Relaxed structures: Cu2HgSnSeTe3

In Cu2HgSnSeTe3, every Cu atom was replaced by Li or Au. Each began in the structure of Cu2HgSnSeTe3, and the atoms and the lattice relaxed within its symmetry.

Cu2HgSnSeTe3 (Cm), relaxed in PBEsol (our DFT code):
{"group": "Cm", "cell": {"a": 8.642, "b": 8.631, "c": 7.389, "beta": 125.4}, "sites": [["Cu", "4b", 0.0015, 0.2367, 0.9996], ["Hg", "2a", 0.0125, 0.5, 0.5175], ["Se", "2a", 0.3958, 0.5, 0.7925], ["Sn", "2a", 0.4958, 0.5, 0.5182], ["Te", "2a", 0.3945, 0, 0.8014], ["Te", "4b", 0.3611, 0.2512, 0.2214]]}

Cu2HgSnSeTe3 (Cm), relaxed in SG4 (VASP):
{"group": "Cm", "cell": {"a": 8.642, "b": 8.637, "c": 7.373, "beta": 125.48}, "sites": [["Cu", "4b", 0.0021, 0.2364, 0.9994], ["Hg", "2a", 0.011, 0.5, 0.5172], ["Se", "2a", 0.3954, 0.5, 0.7918], ["Sn", "2a", 0.4957, 0.5, 0.5185], ["Te", "2a", 0.3943, 0, 0.8028], ["Te", "4b", 0.3617, 0.2517, 0.2214]]}

Li2HgSnSeTe3 (Cm), relaxed in r2SCAN (our DFT code):
{"group": "Cm", "cell": {"a": 8.817, "b": 8.978, "c": 7.662, "beta": 124.67}, "sites": [["Hg", "2a", 0.0008, 0.5, 0.5144], ["Li", "4b", 0.0008, 0.2284, 0.9928], ["Se", "2a", 0.3841, 0.5, 0.7599], ["Sn", "2a", 0.4986, 0.5, 0.5189], ["Te", "2a", 0.3819, 0, 0.7907], ["Te", "4b", 0.3784, 0.2565, 0.2512]]}

Au2HgSnSeTe3 (Cm), relaxed in SG4 (VASP):
{"group": "Cm", "cell": {"a": 8.956, "b": 8.949, "c": 7.572, "beta": 125.79}, "sites": [["Au", "4b", 0.0206, 0.2353, 0.9966], ["Hg", "2a", 0.4809, 0, 0.5081], ["Se", "2a", 0.3688, 0.5, 0.7681], ["Sn", "2a", 0.4867, 0.5, 0.5237], ["Te", "2a", 0.377, 0, 0.7935], ["Te", "4b", 0.3847, 0.2539, 0.2426]]}
